Relaxed structures: Zr8C3N4O

In Zr8C3N4O, one C atom in 6 was replaced by B, Si or Ge. All runs used one cell of 32 atoms, in which the atoms and the lattice relaxed.

Zr8C3N4O (R-3m), relaxed in r2SCAN:
{"group": "R-3m", "cell": {"a": 6.562, "c": 16.025}, "sites": [["C", "9d", 0, 0.5, 0.5], ["N", "3a", 0, 0, 0], ["N", "9e", 0, 0.5, 0], ["O", "3b", 0, 0, 0.5], ["Zr", "6c", 0, 0, 0.2495], ["Zr", "18h", 0.0103, 0.5052, 0.7493]]}

Zr8C3N4O (R-3m), relaxed in PBEsol:
{"group": "R-3m", "cell": {"a": 6.509, "c": 15.904}, "sites": [["C", "9d", 0, 0.5, 0.5], ["N", "3a", 0, 0, 0], ["N", "9e", 0, 0.5, 0], ["O", "3b", 0, 0, 0.5], ["Zr", "6c", 0, 0, 0.2497], ["Zr", "18h", 0.0088, 0.5044, 0.749]]}

B substituting for C in Zr8C3N4O (R-3m), 1 in 6, relaxed in r2SCAN:
{"group": "C2/m", "cell": {"a": 11.391, "b": 6.577, "c": 11.363, "beta": 109.53}, "sites": [["B", "2a", 0, 0, 0], ["C", "2d", 0, 0.5, 0.5], ["C", "4e", 0.25, 0.25, 0], ["C", "4f", 0.25, 0.25, 0.5], ["N", "4i", 0.2486, 0, 0.7474], ["N", "4i", 0.2491, 0.5, 0.7496], ["N", "8j", 0.0001, 0.2511, 0.7489], ["O", "2b", 0, 0.5, 0], ["O", "2c", 0, 0, 0.5], ["Zr", "4i", 0.1252, 0.5, 0.376], ["Zr", "4i", 0.1257, 0, 0.8739], ["Zr", "4i", 0.1298, 0.5, 0.8741], ["Zr", "4i", 0.13, 0, 0.3741], ["Zr", "8j", 0.1274, 0.2577, 0.6253], ["Zr", "8j", 0.1282, 0.2453, 0.127]]}

B substituting for C in Zr8C3N4O (R-3m), 1 in 6, relaxed in PBEsol:
{"group": "C2/m", "cell": {"a": 11.301, "b": 6.523, "c": 11.274, "beta": 109.52}, "sites": [["B", "2d", 0, 0.5, 0.5], ["C", "2a", 0, 0, 0], ["C", "4e", 0.25, 0.25, 0], ["C", "4f", 0.25, 0.25, 0.5], ["N", "4i", 0.2487, 0.5, 0.2475], ["N", "4i", 0.2493, 0, 0.2496], ["N", "8j", 0.0001, 0.2491, 0.2491], ["O", "2b", 0, 0.5, 0], ["O", "2c", 0, 0, 0.5], ["Zr", "4i", 0.1251, 0, 0.8758], ["Zr", "4i", 0.1258, 0.5, 0.3734], ["Zr", "4i", 0.129, 0, 0.3738], ["Zr", "4i", 0.1292, 0.5, 0.8737], ["Zr", "8j", 0.1272, 0.2432, 0.1257], ["Zr", "8j", 0.1284, 0.2531, 0.6277]]}

Si substituting for C in Zr8C3N4O (R-3m), 1 in 6, relaxed in r2SCAN:
{"group": "C2/m", "cell": {"a": 11.496, "b": 6.617, "c": 11.451, "beta": 109.33}, "sites": [["C", "2a", 0, 0, 0], ["C", "4e", 0.25, 0.25, 0], ["C", "4f", 0.25, 0.25, 0.5], ["N", "4i", 0.2458, 0, 0.247], ["N", "4i", 0.2459, 0.5, 0.2423], ["N", "8j", 0.0009, 0.2477, 0.7541], ["O", "2b", 0, 0.5, 0], ["O", "2c", 0, 0, 0.5], ["Si", "2d", 0, 0.5, 0.5], ["Zr", "4i", 0.1253, 0, 0.8778], ["Zr", "4i", 0.1289, 0, 0.3753], ["Zr", "4i", 0.1298, 0.5, 0.3669], ["Zr", "4i", 0.1309, 0.5, 0.8751], ["Zr", "8j", 0.1269, 0.2409, 0.1242], ["Zr", "8j", 0.1369, 0.2459, 0.6362]]}

Si substituting for C in Zr8C3N4O (R-3m), 1 in 6, relaxed in PBEsol:
{"group": "C2/m", "cell": {"a": 11.399, "b": 6.562, "c": 11.363, "beta": 109.32}, "sites": [["C", "2a", 0, 0, 0], ["C", "4e", 0.25, 0.25, 0], ["C", "4f", 0.25, 0.25, 0.5], ["N", "4i", 0.2456, 0.5, 0.2417], ["N", "4i", 0.2463, 0, 0.247], ["N", "8j", 0.0009, 0.2482, 0.7536], ["O", "2b", 0, 0.5, 0], ["O", "2c", 0, 0, 0.5], ["Si", "2d", 0, 0.5, 0.5], ["Zr", "4i", 0.1252, 0, 0.8776], ["Zr", "4i", 0.1282, 0, 0.3747], ["Zr", "4i", 0.1299, 0.5, 0.366], ["Zr", "4i", 0.1301, 0.5, 0.8746], ["Zr", "8j", 0.1265, 0.242, 0.1243], ["Zr", "8j", 0.1366, 0.2438, 0.6369]]}

Ge substituting for C in Zr8C3N4O (R-3m), 1 in 6, relaxed in r2SCAN:
{"group": "C2/m", "cell": {"a": 11.522, "b": 6.619, "c": 11.461, "beta": 109.29}, "sites": [["C", "2a", 0, 0, 0], ["C", "4e", 0.25, 0.25, 0], ["C", "4f", 0.25, 0.25, 0.5], ["Ge", "2d", 0, 0.5, 0.5], ["N", "4i", 0.2453, 0.5, 0.2415], ["N", "4i", 0.2461, 0, 0.2471], ["N", "8j", 0.0013, 0.2485, 0.7541], ["O", "2b", 0, 0.5, 0], ["O", "2c", 0, 0, 0.5], ["Zr", "4i", 0.1254, 0, 0.8782], ["Zr", "4i", 0.1291, 0, 0.3757], ["Zr", "4i", 0.1304, 0.5, 0.3653], ["Zr", "4i", 0.1311, 0.5, 0.8752], ["Zr", "8j", 0.1268, 0.241, 0.1238], ["Zr", "8j", 0.1386, 0.2436, 0.6381]]}

Ge substituting for C in Zr8C3N4O (R-3m), 1 in 6, relaxed in PBEsol:
{"group": "C2/m", "cell": {"a": 11.423, "b": 6.564, "c": 11.373, "beta": 109.28}, "sites": [["C", "2a", 0, 0, 0], ["C", "4e", 0.25, 0.25, 0], ["C", "4f", 0.25, 0.25, 0.5], ["Ge", "2d", 0, 0.5, 0.5], ["N", "4i", 0.245, 0.5, 0.2408], ["N", "4i", 0.2464, 0, 0.2471], ["N", "8j", 0.0012, 0.2488, 0.7537], ["O", "2b", 0, 0.5, 0], ["O", "2c", 0, 0, 0.5], ["Zr", "4i", 0.1253, 0, 0.8779], ["Zr", "4i", 0.1283, 0, 0.375], ["Zr", "4i", 0.1302, 0.5, 0.8747], ["Zr", "4i", 0.1305, 0.5, 0.3647], ["Zr", "8j", 0.1264, 0.2421, 0.124], ["Zr", "8j", 0.138, 0.2421, 0.6386]]}
